Cu2CdGeS2Te2 (Ama2)

Cu2CdGeS2Te2 was modelled from Cu2CdGeS2Te2 (Fmm2) by rearranging the Cu and Cd atoms into a pattern of space group Ama2.

How was it computed?
r2SCAN: meta-GGA DFT (VASP), gave the structure
PBEsol: plane-wave DFT (VASP), relaxed for itself
PET-OMat-S: machine-learned potential, relaxed for itself

Computing times, on virtual CPUs of a shared Intel Xeon server
Method | k-points | One run
r2SCAN (VASP) | 5×5×4 | 5.2 min on 16 CPUs
PBEsol (VASP) | 5×5×4 | 3.4 min on 8 CPUs
PET-OMat-S | n/a | under 1 s on 1 CPU
One run is the wall time to compute the 16-atom cell from scratch, at fixed geometry with those k-points, plus any analysis of its bands, orbitals and charges, which differs between methods.

The formation energy's elemental references include the S8 molecule. The density of states is a broadened average over interpolated bands, and can be 20% or more from the value at the Fermi level itself.

What does the calculation predict?
Property | r2SCAN | PBEsol | PET-OMat-S
Formation energy (eV/atom) | −0.300 | −0.214 | −0.234
Volume per atom (Å³) | 24.04 | 23.46 | 24.67
Bulk modulus (GPa) | n/a | n/a | 52
Density of states within 0.4 eV of E_F (states/eV per atom) | 0.10 | 0.16 | n/a

It has no band gap in r2SCAN, and the states at the Fermi level are mainly Te p and Cu d.

What is known of its stability?
At 0 K, PET-OMat-S finds no imaginary vibration at the zone centre. In r2SCAN another ordering, of space group Fmm2, lies 29 meV/atom lower.

Where are the atoms?
data_Cu2CdGeS2Te2
_symmetry_space_group_name_H-M 'Ama2'
_symmetry_Int_Tables_number 40
_cell_length_a 8.031
_cell_length_b 8.315
_cell_length_c 11.519
_cell_angle_alpha 90
_cell_angle_beta 90
_cell_angle_gamma 90
loop_
_atom_site_label
_atom_site_fract_x
_atom_site_fract_y
_atom_site_fract_z
S1 0.0103 0.2707 0.358
Cu1 0 0 0.7441
Cd1 0 0 0.2573
Ge1 0.25 0.2503 0.4713
Cu2 0.75 0.2354 0.4549
Te1 0.25 0.4969 0.103
Te2 0.25 0.016 0.0893